Relaxed structures: SnS2

In a sheet of SnS2, every S atom was replaced by O, Se or Te. Each began in the structure of SnS2, and the atoms and the in-plane lattice relaxed within its symmetry.

A sheet of SnO2, relaxed in PBE (VASP):
3
Lattice="1.6159 2.7988 0 -3.2317 0 0 0 0 15.4565" pbc="T T F"
O 0 0 6.715
Sn -1.616 0.933 7.728
O 0 1.866 8.742

A sheet of SnTe2, relaxed in PBE (VASP):
3
Lattice="2.0646 3.576 0 -4.1292 0 0 0 0 16.3788" pbc="T T F"
Te 0 0 6.405
Sn -2.065 1.192 8.189
Te 0 2.384 9.974

A sheet of SnSe2, held on the lattice of SnS2, relaxed in PBE (VASP):
3
Lattice="1.849 3.2025 0 -3.6979 0 0 0 0 15.9576" pbc="T T F"
Se 0 0 6.329
Sn -1.849 1.067 7.979
Se 0 2.135 9.63
